Relaxed structures: Zr2NiS4

In Zr2NiS4, a fraction x of the Zr atoms was replaced by Hf. Every composition used one cell of 7 atoms with 2 of these sites, and the atoms and the lattice relaxed.

Zr2NiS4 (Cm), relaxed in AM05+U (VASP):
{"group": "Cm", "cell": {"a": 13.03, "b": 3.614, "c": 6.208, "beta": 118.42}, "sites": [["Ni", "2a", 0.0014, 0, 0.0016], ["S", "2a", 0.042, 0.5, 0.2101], ["S", "2a", 0.0461, 0, 0.7082], ["S", "2a", 0.3043, 0, 0.3028], ["S", "2a", 0.3061, 0.5, 0.8025], ["Zr", "2a", 0.1723, 0.5, 0.0102], ["Zr", "2a", 0.1758, 0, 0.5042]]}

Zr2NiS4 (Cm), relaxed in N12 (VASP):
{"group": "Cm", "cell": {"a": 13.117, "b": 3.621, "c": 6.188, "beta": 118.04}, "sites": [["Ni", "2a", 0.0004, 0, 0.0006], ["S", "2a", 0.0449, 0.5, 0.2207], ["S", "2a", 0.0488, 0, 0.7069], ["S", "2a", 0.3013, 0, 0.2965], ["S", "2a", 0.3036, 0.5, 0.8009], ["Zr", "2a", 0.1705, 0.5, 0.0095], ["Zr", "2a", 0.1786, 0, 0.5046]]}

Zr2NiS4 (Cm), relaxed in TPSSh (VASP):
{"group": "Cm", "cell": {"a": 13.23, "b": 3.676, "c": 6.287, "beta": 118.34}, "sites": [["Ni", "2a", 0.0022, 0, 0.0029], ["S", "2a", 0.0442, 0.5, 0.2186], ["S", "2a", 0.0484, 0, 0.7066], ["S", "2a", 0.3022, 0, 0.2987], ["S", "2a", 0.3032, 0.5, 0.8004], ["Zr", "2a", 0.1701, 0.5, 0.0094], ["Zr", "2a", 0.1778, 0, 0.5031]]}

HfZrNiS4 (Cm), relaxed in PBEsol (our DFT code):
{"group": "Cm", "cell": {"a": 13.046, "b": 3.624, "c": 6.178, "beta": 118.2}, "sites": [["Hf", "2a", 0.1779, 0, 0.8505], ["Ni", "2a", 0.4997, 0.5, 0.0009], ["S", "2a", 0.0429, 0.5, 0.8666], ["S", "2a", 0.0469, 0, 0.3916], ["S", "2a", 0.3042, 0.5, 0.8095], ["S", "2a", 0.3047, 0, 0.305], ["Zr", "2a", 0.1718, 0.5, 0.3324]]}

HfZrNiS4 (Cm), relaxed in AM05+U (VASP):
{"group": "Cm", "cell": {"a": 12.98, "b": 3.601, "c": 6.168, "beta": 118.17}, "sites": [["Hf", "2a", 0.3235, 0.5, 0.1513], ["Ni", "2a", 0.4986, 0.5, 0.9977], ["S", "2a", 0.1949, 0, 0.1892], ["S", "2a", 0.1956, 0.5, 0.6975], ["S", "2a", 0.4538, 0.5, 0.6122], ["S", "2a", 0.4572, 0, 0.1285], ["Zr", "2a", 0.3284, 0, 0.667]]}

HfZrNiS4 (Cm), relaxed in N12 (VASP):
{"group": "Cm", "cell": {"a": 13.074, "b": 3.603, "c": 6.145, "beta": 117.88}, "sites": [["Hf", "2a", 0.1788, 0, 0.8531], ["Ni", "2a", 0.0003, 0, 0.0017], ["S", "2a", 0.0457, 0.5, 0.867], ["S", "2a", 0.049, 0, 0.3948], ["S", "2a", 0.3016, 0, 0.302], ["S", "2a", 0.3025, 0.5, 0.8076], ["Zr", "2a", 0.1701, 0.5, 0.3304]]}

HfZrNiS4 (Cm), relaxed in r2SCAN+rVV10 (our DFT code):
{"group": "Cm", "cell": {"a": 13.103, "b": 3.659, "c": 6.248, "beta": 118.29}, "sites": [["Hf", "2a", 0.3226, 0.5, 0.1492], ["Ni", "2a", 0, 0, 0.9987], ["S", "2a", 0.1961, 0.5, 0.698], ["S", "2a", 0.1975, 0, 0.1918], ["S", "2a", 0.4517, 0.5, 0.6083], ["S", "2a", 0.456, 0, 0.13], ["Zr", "2a", 0.3281, 0, 0.6675]]}

HfZrNiS4 (Cm), relaxed in TPSSh (VASP):
{"group": "Cm", "cell": {"a": 13.183, "b": 3.659, "c": 6.249, "beta": 118.11}, "sites": [["Hf", "2a", 0.1783, 0, 0.8533], ["Ni", "2a", 0.0022, 0, 0.0034], ["S", "2a", 0.045, 0.5, 0.8675], ["S", "2a", 0.0486, 0, 0.3942], ["S", "2a", 0.3022, 0.5, 0.807], ["S", "2a", 0.3023, 0, 0.3018], ["Zr", "2a", 0.1695, 0.5, 0.3293]]}

Hf2NiS4 (Cm), relaxed in PBEsol (our DFT code):
{"group": "Cm", "cell": {"a": 13.041, "b": 3.612, "c": 6.16, "beta": 118.11}, "sites": [["Hf", "2a", 0.1715, 0.5, 0.0102], ["Hf", "2a", 0.178, 0, 0.5048], ["Ni", "2a", 0.4994, 0.5, 0], ["S", "2a", 0.0439, 0.5, 0.2201], ["S", "2a", 0.0478, 0, 0.7045], ["S", "2a", 0.3036, 0, 0.2987], ["S", "2a", 0.3038, 0.5, 0.8015]]}

Hf2NiS4 (Cm), relaxed in r2SCAN (our DFT code):
{"group": "Cm", "cell": {"a": 13.186, "b": 3.657, "c": 6.251, "beta": 118.23}, "sites": [["Hf", "2a", 0.1715, 0.5, 0.3328], ["Hf", "2a", 0.1774, 0, 0.8514], ["Ni", "2a", 0.4999, 0.5, 0.9988], ["S", "2a", 0.0462, 0.5, 0.8741], ["S", "2a", 0.0505, 0, 0.3913], ["S", "2a", 0.301, 0, 0.3038], ["S", "2a", 0.3016, 0.5, 0.8042]]}

Hf2NiS4 (Cm), relaxed in AM05+U (VASP):
{"group": "Cm", "cell": {"a": 12.989, "b": 3.586, "c": 6.145, "beta": 118.22}, "sites": [["Hf", "2a", 0.1712, 0.5, 0.3333], ["Hf", "2a", 0.1767, 0, 0.8495], ["Ni", "2a", 0.0015, 0, 0.0004], ["S", "2a", 0.0438, 0.5, 0.8728], ["S", "2a", 0.0471, 0, 0.3872], ["S", "2a", 0.3031, 0, 0.3064], ["S", "2a", 0.3046, 0.5, 0.8069]]}

Hf2NiS4 (Cm), relaxed in N12 (VASP):
{"group": "Cm", "cell": {"a": 13.071, "b": 3.584, "c": 6.116, "beta": 117.83}, "sites": [["Hf", "2a", 0.1695, 0.5, 0.0087], ["Hf", "2a", 0.1793, 0, 0.5042], ["Ni", "2a", 0.0001, 0, 0.0007], ["S", "2a", 0.0467, 0.5, 0.2255], ["S", "2a", 0.05, 0, 0.7058], ["S", "2a", 0.3003, 0, 0.2939], ["S", "2a", 0.3022, 0.5, 0.8009]]}

Hf2NiS4 (Cm), relaxed in r2SCAN+rVV10 (our DFT code):
{"group": "Cm", "cell": {"a": 13.104, "b": 3.642, "c": 6.223, "beta": 118.32}, "sites": [["Hf", "2a", 0.1717, 0.5, 0.333], ["Hf", "2a", 0.1775, 0, 0.8515], ["Ni", "2a", 0.4997, 0.5, 0.9988], ["S", "2a", 0.0451, 0.5, 0.8716], ["S", "2a", 0.0492, 0, 0.391], ["S", "2a", 0.3022, 0.5, 0.8045], ["S", "2a", 0.3028, 0, 0.306]]}
